FeCo4Ni4 (I4/mmm)

The starting structure is a calculated one from the Alexandria database (agm006025068).

How was it computed?
The geometry is from r2SCAN (our DFT code, 500 eV cutoff) under symmetry constraints. Single-point runs followed with the hybrid HSE06 (our DFT code) and PBEsol+SOC (VASP). Values from PBEsol (our DFT code) follow a separate relaxation.

Computing times, on virtual CPUs of a shared AMD EPYC server
Method | k-points | One run
r2SCAN (our DFT code) | 9×9×9 | 86 s on 2 CPUs
r2SCAN (VASP) | 9×9×9 | not given
PBEsol (our DFT code) | 9×9×9 | 86 s on 1 CPU
PBEsol+SOC (VASP) | 9×9×9 | not given
OFR2 (VASP) | 9×9×9 | not given
r2SCAN+rVV10 (our DFT code) | 9×9×9 | 90 s on 4 CPUs
HSE06 (our DFT code) | 9×9×9 | 3 min on 16 CPUs
HISS (our DFT code) | 9×9×9 | 1.9 min on 16 CPUs
PBEsol+DMFT (w2dynamics) | 10×10×10 | not given
One run is the wall time to compute the 9-atom cell from scratch, at fixed geometry with those k-points, plus any analysis of its bands, orbitals and charges, which differs between methods. DMFT's k-points and times are for primitive cells, which can have fewer atoms, and one run covers its bands and all the iterations of its loop.

r2SCAN tends to overstate a metal's moments. HSE06 tends to make a metal's bands too wide and its moments too large, so a GGA is often nearer to measurement. The density of states is a broadened average over interpolated bands, and can be 20% or more from the value at the Fermi level itself. Bulk FeCo4Ni4 was computed with parallel spins. At its relaxed geometry under PBEsol, the lower of two antiparallel starts ends about 80 meV per magnetic atom higher, and no other order was tried.

Where are the atoms?
The crystal is tetragonal, I4/mmm (No. 139), with a = 7.386 Å, c = 3.543 Å. Its sites are Fe 2a (0, 0, 0); Co 8h (0.331, 0.331, 0); Ni 8i (0, 0.334, 0).

What does the calculation predict?
Property | r2SCAN | HSE06 | PBEsol | PBEsol+SOC
Formation energy (eV/atom) | −0.031 | n/a | −0.013 | n/a
Spin moment per atom (μB) | 1.43 | 1.58 | 1.29 | 1.29
Volume per atom (Å³) | 10.74 | n/a | 10.48 | n/a
Bulk modulus (GPa) | n/a | n/a | 231 | n/a
Density of states at E_F (states/eV per atom) | 0.97 | 0.25 | 1.02 | 1.04
Shear modulus (GPa) | n/a | n/a | 110 | n/a

It has no band gap in r2SCAN, and the states at the Fermi level are mainly Co d and Ni d. It has none in HSE06 or HISS either. The force field EAM disagrees on the shear modulus, giving 68 GPa. Dynamical mean-field theory (PBEsol+DMFT in w2dynamics; U = 7.3 eV and J = 0.88 eV on Co d; U = 6.6 eV and J = 0.82 eV on Fe d; U = 8.5 eV and J = 0.93 eV on Ni d) describes the paramagnet at 600 K. Such results depend on U and J. The paramagnet is a metal whose carriers scatter off the localised d electrons of Fe, so no mass enhancement is given. It has unscreened d moments of up to 2.2 μB.

What is known of its stability?
At 0 K, PBEsol finds no imaginary vibration at the zone centre.